Relaxed structures: Zr3Al3C5

Biaxial strain was applied to Zr3Al3C5 in the (11-20) plane. Positive strain is tensile. Indices refer to the conventional cell of the ordered crystal (P63/mmc). The atoms and the rest of the lattice relaxed, so that the only stress is the imposed one.

Zr3Al3C5 (P63/mmc), relaxed in PBEsol (VASP):
{"group": "P6_3/mmc", "cell": {"a": 3.335, "c": 27.468}, "sites": [["Al", "2b", 0, 0, 0.25], ["Al", "4f", "1/3", "2/3", 0.1768], ["C", "2c", "1/3", "2/3", 0.25], ["C", "4e", 0, 0, 0.1515], ["C", "4f", "1/3", "2/3", 0.0498], ["Zr", "2a", 0, 0, 0], ["Zr", "4f", "1/3", "2/3", 0.5953]]}

Zr3Al3C5 (P63/mmc), relaxed in MS2 (GPAW):
{"group": "P6_3/mmc", "cell": {"a": 3.34, "c": 27.578}, "sites": [["Al", "2b", 0, 0, 0.25], ["Al", "4f", "1/3", "2/3", 0.177], ["C", "2c", "1/3", "2/3", 0.25], ["C", "4e", 0, 0, 0.152], ["C", "4f", "1/3", "2/3", 0.05], ["Zr", "2a", 0, 0, 0], ["Zr", "4f", "1/3", "2/3", 0.5953]]}

Zr3Al3C5 (P63/mmc), -1.2% biaxial strain in the (11-20) plane, relaxed in PBEsol (VASP):
{"group": "Cmcm", "cell": {"a": 3.356, "b": 5.707, "c": 27.139}, "sites": [["Al", "4c", 0, 0.0009, 0.25], ["Al", "8f", 0, 0.3345, 0.6769], ["C", "4c", 0, 0.3353, 0.75], ["C", "8f", 0, 0.0002, 0.1518], ["C", "8f", 0, 0.3336, 0.5499], ["Zr", "4a", 0, 0, 0], ["Zr", "8f", 0, 0.3316, 0.0955]]}

Zr3Al3C5 (P63/mmc), -2.4% biaxial strain in the (11-20) plane, relaxed in PBEsol (VASP):
{"group": "Cmcm", "cell": {"a": 3.38, "b": 5.638, "c": 26.809}, "sites": [["Al", "4c", 0, 0.0012, 0.25], ["Al", "8f", 0, 0.3366, 0.677], ["C", "4c", 0, 0.3382, 0.75], ["C", "8f", 0, 0.0003, 0.6521], ["C", "8f", 0, 0.3342, 0.55], ["Zr", "4a", 0, 0, 0], ["Zr", "8f", 0, 0.3295, 0.0958]]}

Zr3Al3C5 (P63/mmc), -3.6% biaxial strain in the (11-20) plane, relaxed in PBEsol (VASP):
{"group": "Cmcm", "cell": {"a": 3.405, "b": 5.569, "c": 26.48}, "sites": [["Al", "4c", 0, 0.0008, 0.25], ["Al", "8f", 0, 0.3396, 0.677], ["C", "4c", 0, 0.3421, 0.75], ["C", "8f", 0, 0.0013, 0.6525], ["C", "8f", 0, 0.3349, 0.5501], ["Zr", "4a", 0, 0, 0], ["Zr", "8f", 0, 0.3269, 0.096]]}

Zr3Al3C5 (P63/mmc), -3.6% biaxial strain in the (11-20) plane, relaxed in MS2 (GPAW):
{"group": "Cmcm", "cell": {"a": 3.407, "b": 5.577, "c": 26.585}, "sites": [["Al", "4c", 0, 0.0008, 0.25], ["Al", "8f", 0, 0.3391, 0.6772], ["C", "4c", 0, 0.3418, 0.75], ["C", "8f", 0, 0.0014, 0.6528], ["C", "8f", 0, 0.3349, 0.5502], ["Zr", "4a", 0, 0, 0], ["Zr", "8f", 0, 0.327, 0.096]]}

Zr3Al3C5 (P63/mmc), -3.6% biaxial strain in the (11-20) plane, other dimensions held, relaxed in PBEsol (VASP):
{"group": "Cmcm", "cell": {"a": 3.335, "b": 5.569, "c": 26.48}, "sites": [["Al", "4c", 0, 0, 0.75], ["Al", "8f", 0, 0.3381, 0.6772], ["C", "4c", 0, 0.3395, 0.75], ["C", "8f", 0, 0.0015, 0.6524], ["C", "8f", 0, 0.3345, 0.55], ["Zr", "4a", 0, 0, 0], ["Zr", "8f", 0, 0.3289, 0.0962]]}
